Relaxed structures: SnGeTe2

Shear strain was applied to SnGeTe2 between [001] and [010]. The strain is the decrease of the right angle between them, in hundredths of a radian. Indices refer to the conventional cell of the ordered crystal (Cm). On the cubic axes of the simpler crystal in which Ge and Sn aren't told apart, [001] is of the type <211> and [010] is of the type <110>. Only the atoms relaxed in the strained cells.

SnGeTe2 (Cm), relaxed in PBEsol (ABINIT):
{"group": "Cm", "cell": {"a": 7.528, "b": 4.3, "c": 7.484, "beta": 109.27}, "sites": [["Ge", "2a", 0.0016, 0, 0.002], ["Sn", "2a", 0.0062, 0.5, 0.502], ["Te", "2a", 0.2715, 0.5, 0.2408], ["Te", "2a", 0.2837, 0, 0.7762]]}

SnGeTe2 (Cm), relaxed in PW91 (GPAW):
{"group": "Cm", "cell": {"a": 7.792, "b": 4.362, "c": 7.58, "beta": 109.0}, "sites": [["Ge", "2a", 0.4924, 0.5, 0.0002], ["Sn", "2a", 0.0014, 0.5, 0.5001], ["Te", "2a", 0.2788, 0.5, 0.2441], ["Te", "2a", 0.2904, 0, 0.7766]]}

SnGeTe2 (Cm), relaxed in LDA (CP2K):
{"group": "Cm", "cell": {"a": 7.56, "b": 4.276, "c": 7.424, "beta": 109.16}, "sites": [["Ge", "2a", 0.4967, 0.5, 0.001], ["Sn", "2a", 0.0031, 0.5, 0.501], ["Te", "2a", 0.2761, 0.5, 0.2438], ["Te", "2a", 0.2872, 0, 0.7752]]}

SnGeTe2 (Cm), +1.2% shear strain between [001] and [010], relaxed in PBEsol (ABINIT):
4
Lattice="1.2298 -2.143 3.5521 1.2556 2.1579 3.5521 -7.4842 -0.0449 0" pbc="T T T"
Te -5.113 -0.026 1.624
Sn -2.501 -0.02 3.508
Te 0.107 0.007 5.089
Ge -4.989 -0.036 7.093

SnGeTe2 (Cm), +1.2% shear strain between [001] and [010], relaxed in PW91 (GPAW):
4
Lattice="1.2491 -2.1731 3.6842 1.2752 2.1882 3.6842 -7.5807 -0.0455 -0.0072" pbc="T T T"
Ge 0.019 -0.004 0.056
Te -5.17 -0.028 1.625
Sn -2.532 -0.019 3.67
Te 0.099 0.004 5.227

SnGeTe2 (Cm), +1.2% shear strain between [001] and [010], relaxed in LDA (CP2K):
4
Lattice="1.2237 -2.1303 3.573 1.2493 2.1451 3.573 -7.4228 -0.0446 -0.0085" pbc="T T T"
Ge -7.407 -0.046 0.017
Te -5.06 -0.029 1.593
Sn -2.475 -0.017 3.548
Te 0.094 0.003 5.091

SnGeTe2 (Cm), +2.4% shear strain between [001] and [010], relaxed in PBEsol (ABINIT):
4
Lattice="1.2169 -2.1356 3.5521 1.2685 2.1654 3.5521 -7.4842 -0.0898 0" pbc="T T T"
Te -5.111 -0.05 1.623
Sn -2.504 -0.04 3.508
Ge -6.209 2.061 3.541
Te 0.109 0.014 5.089

SnGeTe2 (Cm), +2.4% shear strain between [001] and [010], relaxed in PW91 (GPAW):
4
Lattice="1.236 -2.1656 3.6842 1.2883 2.1958 3.6843 -7.5807 -0.0911 -0.0072" pbc="T T T"
Ge 0.017 -0.009 0.056
Te -5.169 -0.054 1.624
Sn -2.534 -0.038 3.671
Te 0.101 0.01 5.227

SnGeTe2 (Cm), +2.4% shear strain between [001] and [010], relaxed in LDA (CP2K):
4
Lattice="1.2109 -2.1229 3.5729 1.2621 2.1526 3.573 -7.4228 -0.0893 -0.0085" pbc="T T T"
Ge -7.408 -0.093 0.016
Te -5.059 -0.058 1.593
Sn -2.476 -0.034 3.548
Te 0.095 0.006 5.091

SnGeTe2 (Cm), +3.6% shear strain between [001] and [010], relaxed in PBEsol (ABINIT) (doubtful):
4
Lattice="1.204 -2.1281 3.5521 1.2814 2.1728 3.5521 -7.4842 -0.1347 0" pbc="T T T"
Te -5.107 -0.076 1.622
Sn -2.507 -0.06 3.508
Ge -6.2 2.017 3.542
Te 0.113 0.021 5.088

SnGeTe2 (Cm), +3.6% shear strain between [001] and [010], relaxed in PW91 (GPAW):
4
Lattice="1.2229 -2.158 3.6842 1.3014 2.2034 3.6843 -7.5807 -0.1366 -0.0072" pbc="T T T"
Ge 0.016 -0.014 0.057
Te -5.167 -0.08 1.624
Sn -2.535 -0.058 3.671
Te 0.102 0.015 5.226

SnGeTe2 (Cm), +3.6% shear strain between [001] and [010], relaxed in LDA (CP2K):
4
Lattice="1.1981 -2.1155 3.5729 1.2749 2.16 3.573 -7.4228 -0.1339 -0.0085" pbc="T T T"
Ge -7.409 -0.14 0.017
Te -5.058 -0.086 1.592
Sn -2.476 -0.052 3.548
Te 0.096 0.01 5.09
